Relaxed structures: Ba5In2Sn

In Ba5In2Sn, one Sn atom in 4 was replaced by Zn or As. All runs used one cell of 32 atoms, in which the atoms and the lattice relaxed.

Ba5In2Sn (Fmmm), relaxed in BEEF-vdW (VASP):
{"group": "Fmmm", "cell": {"a": 12.731, "b": 12.745, "c": 17.804}, "sites": [["Ba", "8e", 0.25, 0.25, 0], ["Ba", "16m", 0, 0.177, 0.1478], ["Ba", "16n", 0.1768, 0, 0.3522], ["In", "8g", 0.116, 0, 0], ["In", "8h", 0, 0.1161, 0.5], ["Sn", "8f", 0.25, 0.25, 0.25]]}

Zn substituting for Sn in Ba5In2Sn (Fmmm), 1 in 4, relaxed in r2SCAN (our DFT code):
{"group": "C222", "cell": {"a": 12.637, "b": 17.503, "c": 12.857}, "sites": [["Ba", "4g", 0, 0.2793, 0], ["Ba", "4h", 0, 0.2754, 0.5], ["Ba", "8l", 0.0609, 0.1101, 0.2574], ["Ba", "8l", 0.081, 0.4028, 0.2506], ["Ba", "8l", 0.2404, 0.1034, 0.9304], ["Ba", "8l", 0.2413, 0.1044, 0.5707], ["In", "4k", 0.25, 0.25, 0.1388], ["In", "4k", 0.25, 0.25, 0.3622], ["In", "8l", 0.1378, 0.2596, 0.7515], ["Sn", "2b", 0, 0.5, 0], ["Sn", "2c", 0, 0.5, 0.5], ["Sn", "2d", 0, 0, 0.5], ["Zn", "2a", 0, 0, 0]]}

Zn substituting for Sn in Ba5In2Sn (Fmmm), 1 in 4, relaxed in PBEsol (our DFT code):
{"group": "C222", "cell": {"a": 12.317, "b": 17.13, "c": 12.585}, "sites": [["Ba", "4g", 0, 0.282, 0], ["Ba", "4h", 0, 0.277, 0.5], ["Ba", "8l", 0.0618, 0.1085, 0.2561], ["Ba", "8l", 0.0841, 0.4057, 0.2505], ["Ba", "8l", 0.2385, 0.1015, 0.9277], ["Ba", "8l", 0.2409, 0.1027, 0.5723], ["In", "4k", 0.25, 0.25, 0.1357], ["In", "4k", 0.25, 0.25, 0.3639], ["In", "8l", 0.1348, 0.2611, 0.7516], ["Sn", "2b", 0, 0.5, 0], ["Sn", "2c", 0, 0.5, 0.5], ["Sn", "2d", 0, 0, 0.5], ["Zn", "2a", 0, 0, 0]]}

Zn substituting for Sn in Ba5In2Sn (Fmmm), 1 in 4, relaxed in BEEF-vdW (VASP):
{"group": "C222", "cell": {"a": 12.7, "b": 17.647, "c": 12.885}, "sites": [["Ba", "4g", 0, 0.2779, 0], ["Ba", "4h", 0, 0.2746, 0.5], ["Ba", "8l", 0.0664, 0.1077, 0.2584], ["Ba", "8l", 0.0842, 0.4043, 0.2507], ["Ba", "8l", 0.241, 0.1026, 0.5752], ["Ba", "8l", 0.2426, 0.1016, 0.9255], ["In", "4k", 0.25, 0.25, 0.1344], ["In", "4k", 0.25, 0.25, 0.3666], ["In", "8l", 0.1333, 0.258, 0.7516], ["Sn", "2b", 0, 0.5, 0], ["Sn", "2c", 0, 0.5, 0.5], ["Sn", "2d", 0, 0, 0.5], ["Zn", "2a", 0, 0, 0]]}

Zn substituting for Sn in Ba5In2Sn (Fmmm), 1 in 4, relaxed in HSE06 (our DFT code):
{"group": "C222", "cell": {"a": 12.681, "b": 17.65, "c": 12.893}, "sites": [["Ba", "4g", 0, 0.2773, 0], ["Ba", "4h", 0, 0.274, 0.5], ["Ba", "8l", 0.0641, 0.1098, 0.2599], ["Ba", "8l", 0.0814, 0.4023, 0.2511], ["Ba", "8l", 0.2415, 0.1041, 0.5712], ["Ba", "8l", 0.2436, 0.1028, 0.9285], ["In", "4k", 0.25, 0.25, 0.1389], ["In", "4k", 0.25, 0.25, 0.3629], ["In", "8l", 0.138, 0.2587, 0.7516], ["Sn", "2b", 0, 0.5, 0], ["Sn", "2c", 0, 0.5, 0.5], ["Sn", "2d", 0, 0, 0.5], ["Zn", "2a", 0, 0, 0]]}

As substituting for Sn in Ba5In2Sn (Fmmm), 1 in 4, relaxed in r2SCAN (our DFT code):
{"group": "C222", "cell": {"a": 12.642, "b": 17.409, "c": 12.671}, "sites": [["As", "2a", 0, 0, 0], ["Ba", "4g", 0, 0.2821, 0], ["Ba", "4h", 0, 0.2369, 0.5], ["Ba", "8l", 0.0694, 0.1042, 0.239], ["Ba", "8l", 0.0729, 0.3978, 0.2566], ["Ba", "8l", 0.2333, 0.103, 0.9309], ["Ba", "8l", 0.2472, 0.3965, 0.5718], ["In", "4k", 0.25, 0.25, 0.1355], ["In", "4k", 0.25, 0.25, 0.3617], ["In", "8l", 0.1369, 0.25, 0.7524], ["Sn", "2b", 0, 0.5, 0], ["Sn", "2c", 0, 0.5, 0.5], ["Sn", "2d", 0, 0, 0.5]]}

As substituting for Sn in Ba5In2Sn (Fmmm), 1 in 4, relaxed in PBEsol (our DFT code):
{"group": "C222", "cell": {"a": 12.349, "b": 17.106, "c": 12.384}, "sites": [["As", "2a", 0, 0, 0], ["Ba", "4g", 0, 0.2832, 0], ["Ba", "4h", 0, 0.2388, 0.5], ["Ba", "8l", 0.0695, 0.1027, 0.2382], ["Ba", "8l", 0.0762, 0.4006, 0.2557], ["Ba", "8l", 0.2329, 0.1012, 0.9298], ["Ba", "8l", 0.2481, 0.3987, 0.574], ["In", "4k", 0.25, 0.25, 0.1335], ["In", "4k", 0.25, 0.25, 0.3644], ["In", "8l", 0.1344, 0.2518, 0.7523], ["Sn", "2b", 0, 0.5, 0], ["Sn", "2c", 0, 0.5, 0.5], ["Sn", "2d", 0, 0, 0.5]]}

As substituting for Sn in Ba5In2Sn (Fmmm), 1 in 4, relaxed in BEEF-vdW (VASP):
{"group": "C222", "cell": {"a": 12.644, "b": 17.663, "c": 12.693}, "sites": [["As", "2a", 0, 0, 0], ["Ba", "4g", 0, 0.2828, 0], ["Ba", "4h", 0, 0.242, 0.5], ["Ba", "8l", 0.0717, 0.103, 0.2395], ["Ba", "8l", 0.0782, 0.4007, 0.2558], ["Ba", "8l", 0.2322, 0.1012, 0.9276], ["Ba", "8l", 0.2491, 0.3986, 0.5757], ["In", "4k", 0.25, 0.25, 0.1315], ["In", "4k", 0.25, 0.25, 0.3659], ["In", "8l", 0.1326, 0.2517, 0.752], ["Sn", "2b", 0, 0.5, 0], ["Sn", "2c", 0, 0.5, 0.5], ["Sn", "2d", 0, 0, 0.5]]}

As substituting for Sn in Ba5In2Sn (Fmmm), 1 in 4, relaxed in HSE06 (our DFT code):
{"group": "C222", "cell": {"a": 12.637, "b": 17.587, "c": 12.688}, "sites": [["As", "2a", 0, 0, 0], ["Ba", "4g", 0, 0.2822, 0], ["Ba", "4h", 0, 0.2397, 0.5], ["Ba", "8l", 0.0711, 0.1047, 0.2401], ["Ba", "8l", 0.0743, 0.398, 0.2566], ["Ba", "8l", 0.2323, 0.103, 0.9297], ["Ba", "8l", 0.2482, 0.3966, 0.5726], ["In", "4k", 0.25, 0.25, 0.1351], ["In", "4k", 0.25, 0.25, 0.3619], ["In", "8l", 0.1368, 0.2498, 0.752], ["Sn", "2b", 0, 0.5, 0], ["Sn", "2c", 0, 0.5, 0.5], ["Sn", "2d", 0, 0, 0.5]]}
